Monoclinic Al2InGa2Sb5 from first principles

Al2InGa2Sb5 was built from In3Ga2Sb5 (C2; itself made from InSb by substitution) by replacing 66.7% of the In by Al in an ordered pattern.

How was it computed?
PBEsol: plane-wave DFT (VASP), gave the structure
SevenNet-l3i5: machine-learned potential, relaxed for itself

Computing times, on virtual CPUs of a shared server
Method | k-points | One run
PBEsol (VASP) | 5×5×4 | 5.2 min on 1 CPU
SevenNet-l3i5 | n/a | under 1 s on 1 CPU
One run is the wall time to compute the 10-atom cell from scratch, at fixed geometry with those k-points, plus any analysis of its bands, orbitals and charges, which differs between methods.

Where are the atoms?
The crystal is monoclinic (C2). Its primitive cell in fractional coordinates:
a, b, c = 7.618, 7.618, 9.812 Å; α, β, γ = 130.24°, 130.24°, 48.16°
Ga 0.5963 0.7975 0.7976
Ga 0.2025 0.4037 0.2024
Al 0.8006 0.0004 0.5972
Al 0.9996 0.1994 0.4028
In 0.4001 0.5999 0
Sb 0.2431 0.9682 0.8985
Sb 0.0318 0.7569 0.1015
Sb 0.8725 0.543 0.3111
Sb 0.6465 0.3535 0.5
Sb 0.457 0.1275 0.6889

Al has 4 Sb at 2.67 to 2.68 Å; In has 4 Sb at 2.81 Å; Ga has 4 Sb at 2.65 to 2.66 Å.

What is known of its stability?
At 0 K, SevenNet-l3i5 finds no imaginary vibration in a supercell of 40 atoms.

What does the calculation predict?
Property | Method and value
Band gap (eV) | PBEsol gives 0.50
Formation energy (eV/atom) | PBEsol gives −0.104, SevenNet-l3i5 gives −0.145
Volume per atom (Å³) | PBEsol gives 29.97, SevenNet-l3i5 gives 31.17
Bulk modulus (GPa) | SevenNet-l3i5 gives 37
Harmonic-mean electron mass (m_e) | PBEsol gives 0.033
Harmonic-mean hole mass (m_e) | PBEsol gives 0.08

In PBEsol the gap is direct; the valence edge is mainly Sb p; the conduction edge is mainly Sb s and Ga s.